Relaxed structures: AuAg3In4

A uniaxial stress strained AuAg3In4 along [0001]. Positive strain is tensile. Indices refer to the conventional cell of the ordered crystal (P3m1). The atoms and the rest of the lattice relaxed, so that the only stress is the imposed one.

AuAg3In4 (P3m1), unstable to distortion according to a learned potential, relaxed in PBEsol (GPAW):
{"group": "P3m1", "cell": {"a": 3.214, "c": 18.12}, "sites": [["Ag", "1a", 0, 0, 0.9885], ["Ag", "1c", "2/3", "1/3", 0.3842], ["Ag", "1c", "2/3", "1/3", 0.8715], ["Au", "1b", "1/3", "2/3", 0.6285], ["In", "1a", 0, 0, 0.2583], ["In", "1a", 0, 0, 0.5079], ["In", "1a", 0, 0, 0.7492], ["In", "1b", "1/3", "2/3", 0.1119]]}

AuAg3In4 (P3m1), +0.8% uniaxial strain along [0001], relaxed in PBEsol (GPAW):
{"group": "P3m1", "cell": {"a": 3.201, "c": 18.265}, "sites": [["Ag", "1a", 0, 0, 0.9882], ["Ag", "1c", "2/3", "1/3", 0.3845], ["Ag", "1c", "2/3", "1/3", 0.8714], ["Au", "1b", "1/3", "2/3", 0.6285], ["In", "1a", 0, 0, 0.2585], ["In", "1a", 0, 0, 0.508], ["In", "1a", 0, 0, 0.7491], ["In", "1b", "1/3", "2/3", 0.1118]]}

AuAg3In4 (P3m1), +1.6% uniaxial strain along [0001], relaxed in PBEsol (GPAW):
{"group": "P3m1", "cell": {"a": 3.19, "c": 18.41}, "sites": [["Ag", "1a", 0, 0, 0.9877], ["Ag", "1c", "2/3", "1/3", 0.3849], ["Ag", "1c", "2/3", "1/3", 0.8712], ["Au", "1b", "1/3", "2/3", 0.6285], ["In", "1a", 0, 0, 0.2588], ["In", "1a", 0, 0, 0.5082], ["In", "1a", 0, 0, 0.749], ["In", "1b", "1/3", "2/3", 0.1116]]}

AuAg3In4 (P3m1), +2.4% uniaxial strain along [0001], relaxed in PBEsol (GPAW):
{"group": "P3m1", "cell": {"a": 3.178, "c": 18.555}, "sites": [["Ag", "1a", 0, 0, 0.9871], ["Ag", "1c", "2/3", "1/3", 0.3855], ["Ag", "1c", "2/3", "1/3", 0.8708], ["Au", "1b", "1/3", "2/3", 0.6286], ["In", "1a", 0, 0, 0.2594], ["In", "1a", 0, 0, 0.5085], ["In", "1a", 0, 0, 0.749], ["In", "1b", "1/3", "2/3", 0.1112]]}

AuAg3In4 (P3m1), +2.4% uniaxial strain along [0001], other dimensions held, relaxed in PBEsol (GPAW):
{"group": "P3m1", "cell": {"a": 3.214, "c": 18.555}, "sites": [["Ag", "1a", 0, 0, 0.9863], ["Ag", "1c", "2/3", "1/3", 0.3863], ["Ag", "1c", "2/3", "1/3", 0.8703], ["Au", "1b", "1/3", "2/3", 0.6288], ["In", "1a", 0, 0, 0.26], ["In", "1a", 0, 0, 0.5093], ["In", "1a", 0, 0, 0.7484], ["In", "1b", "1/3", "2/3", 0.1105]]}
